Computed properties of Y2NiCu (P21/m)

Y2NiCu was built from Y2NiZn (P21/m) by replacing Zn by Cu.

How was it computed?
r2SCAN: meta-GGA DFT (VASP), gave the structure
PBEsol: plane-wave DFT (VASP), relaxed for itself

Computing times, on virtual CPUs of a shared Intel Xeon server
Method | k-points | One run
r2SCAN (VASP) | 8×9×6 | not given
r2SCAN (GPAW) | 8×9×6 | 12 min on 8 CPUs
PBEsol (VASP) | 8×9×6 | not given
One run is the wall time to compute the 8-atom cell from scratch, at fixed geometry with those k-points, plus any analysis of its bands, orbitals and charges, which differs between methods.

The properties listed below are for a state with no moment on Ni. The density of states is a broadened average over interpolated bands, and can be 20% or more from the value at the Fermi level itself.

What does the calculation predict?
Property | Method and value
Formation energy (eV/atom) | r2SCAN gives −0.338, PBEsol gives −0.342
Volume per atom (Å³) | r2SCAN gives 20.75, PBEsol gives 20.00
Density of states at E_F (states/eV per atom) | r2SCAN gives 0.64, PBEsol gives 0.68

It has no band gap in r2SCAN. The machine-learned potential SevenNet-0 has no result, as it relaxes the parent to another structure.

Where are the atoms?
The crystal is monoclinic (P21/m). Its primitive cell in JSON:
{"lattice_angstrom": [[-2.1553, 0.0, -4.986], [0.0, 4.3541, 0.0], [7.5687, 0.0, -0.1791]], "species": ["Ni", "Ni", "Cu", "Cu", "Y", "Y", "Y", "Y"], "fractional": [[0.1456, 0.75, 0.7842], [0.8544, 0.25, 0.2158], [0.6406, 0.75, 0.2853], [0.3594, 0.25, 0.7147], [0.2014, 0.75, 0.4281], [0.7986, 0.25, 0.5719], [0.7142, 0.75, 0.9334], [0.2858, 0.25, 0.0666]]}